Relaxed structures: SbFeNi2O6

Biaxial strain was applied to SbFeNi2O6 in the (0001) plane. Positive strain is tensile. Indices refer to the conventional cell of the ordered crystal (R3). The atoms and the rest of the lattice relaxed, so that the only stress is the imposed one.

SbFeNi2O6 (R3), -2% biaxial strain in the (0001) plane, spin-polarized, relaxed in PBE (VASP):
{"group": "R3", "cell": {"a": 5.007, "c": 14.124}, "sites": [["Fe", "3a", 0, 0, 0.3433], ["Ni", "3a", 0, 0, 0.1455], ["Ni", "3a", 0, 0, 0.8528], ["O", "9b", 0.0298, 0.3421, 0.4137], ["O", "9b", 0.0349, 0.6686, 0.9211], ["Sb", "3a", 0, 0, 0.6542]]}

SbFeNi2O6 (R3), -1% biaxial strain in the (0001) plane, spin-polarized, relaxed in PBE (VASP):
{"group": "R3", "cell": {"a": 5.058, "c": 13.977}, "sites": [["Fe", "3a", 0, 0, 0.3434], ["Ni", "3a", 0, 0, 0.1449], ["Ni", "3a", 0, 0, 0.854], ["O", "9b", 0.0304, 0.3425, 0.4137], ["O", "9b", 0.0353, 0.668, 0.921], ["Sb", "3a", 0, 0, 0.6538]]}

SbFeNi2O6 (R3), +1% biaxial strain in the (0001) plane, spin-polarized, relaxed in PBE (VASP):
{"group": "R3", "cell": {"a": 5.16, "c": 13.692}, "sites": [["Fe", "3a", 0, 0, 0.3437], ["Ni", "3a", 0, 0, 0.1439], ["Ni", "3a", 0, 0, 0.8563], ["O", "9b", 0.0316, 0.3433, 0.4136], ["O", "9b", 0.0364, 0.6673, 0.9207], ["Sb", "3a", 0, 0, 0.6531]]}

SbFeNi2O6 (R3), +2% biaxial strain in the (0001) plane, spin-polarized, relaxed in PBE (VASP):
{"group": "R3", "cell": {"a": 5.211, "c": 13.552}, "sites": [["Fe", "3a", 0, 0, 0.3436], ["Ni", "3a", 0, 0, 0.1434], ["Ni", "3a", 0, 0, 0.8575], ["O", "9b", 0.032, 0.3435, 0.4136], ["O", "9b", 0.0371, 0.6671, 0.9207], ["Sb", "3a", 0, 0, 0.6528]]}

SbFeNi2O6 (R3), +2% biaxial strain in the (0001) plane, other dimensions held, spin-polarized, relaxed in PBE (VASP):
{"group": "R3", "cell": {"a": 5.211, "c": 13.831}, "sites": [["Fe", "3a", 0, 0, 0.343], ["Ni", "3a", 0, 0, 0.1437], ["Ni", "3a", 0, 0, 0.8573], ["O", "9b", 0.0009, 0.7039, 0.2545], ["O", "9b", 0.0321, 0.3433, 0.4129], ["Sb", "3a", 0, 0, 0.6539]]}
